Trigonal CdZrF6 from first principles

CdZrF6 was derived from ZnTiF6 (P-31c) by replacing Ti by Zr, then replacing Zn by Cd.

The geometry is from r2SCAN (VASP, 520 eV cutoff) under symmetry constraints. Single-point runs followed with the hybrid HSE06 (VASP). Values from PBEsol (VASP) and the machine-learned potential SevenNet-l3i5 follow a separate relaxation.

Computing times, on virtual CPUs of a shared Intel Xeon server
Method | k-points | One run
r2SCAN (VASP) | 7×7×3 | not given
r2SCAN (GPAW) | 7×7×3 | 22 min on 8 CPUs
PBEsol (VASP) | 7×7×3 | not given
HSE06 (VASP) | 4×4×2 | not given
HSE06+BSE (VASP) | 4×4×2 | not given
SevenNet-l3i5 | n/a | 1.3 s on 1 CPU
One run is the wall time to compute the 16-atom cell from scratch, at fixed geometry with those k-points, plus any analysis of its bands, orbitals and charges, which differs between methods. The time of a method with +BSE in its name includes its semilocal bands and screening, but not the run whose gap it borrows.

Band gap (eV): r2SCAN gives 6.59, HSE06 gives 8.04, PBEsol gives 5.84
Formation energy (eV/atom): r2SCAN gives −3.442, PBEsol gives −3.149, SevenNet-l3i5 gives −3.181
Volume per atom (Å³): r2SCAN gives 15.81, PBEsol gives 16.49, SevenNet-l3i5 gives 17.67
Bulk modulus (GPa): SevenNet-l3i5 gives 14
Harmonic-mean electron mass (m_e): r2SCAN gives 0.692

In r2SCAN the gap is indirect; the valence edge is mainly F p and Cd d. Excitons were added by the Bethe-Salpeter equation (HSE06+BSE, in VASP), on PBEsol bands moved rigidly to the gap of HSE06. In tests, such excitons' binding energies lay up to 35% above those of published calculations. The ions are held still. In a polar crystal their screening weakens the real binding, at times severalfold if it is well under 1 eV. The equation's k-mesh and limited bands can put its refractive index 5% off, or 10% near the absorption edge. HSE06's gap is often 1 to 3 eV too narrow in a wide-gap crystal, and about 1 eV in a thin film, which puts the excitons too low by as much, and an index up to 15% too high. In HSE06+BSE, the lowest direct exciton's binding energy is 2.07 eV, the lowest bright exciton's energy is 6.13 eV and the mean refractive index at 589 nm is 1.57. The binding energy counts from the smallest direct gap, and that exciton is dark or weak.

At 0 K, SevenNet-l3i5 finds no imaginary vibration in a supercell of 64 atoms.

data_CdZrF6
_symmetry_space_group_name_H-M 'P-31c'
_symmetry_Int_Tables_number 163
_cell_length_a 5.344
_cell_length_b 5.344
_cell_length_c 10.229
_cell_angle_alpha 90
_cell_angle_beta 90
_cell_angle_gamma 120
loop_
_atom_site_label
_atom_site_fract_x
_atom_site_fract_y
_atom_site_fract_z
F1 0.0266 0.3179 0.1162
Zr1 0 0 0
Cd1 0.3333 0.6667 0.25

Zr has 6 F at 2.02 Å; Cd has 6 F at 2.23 Å.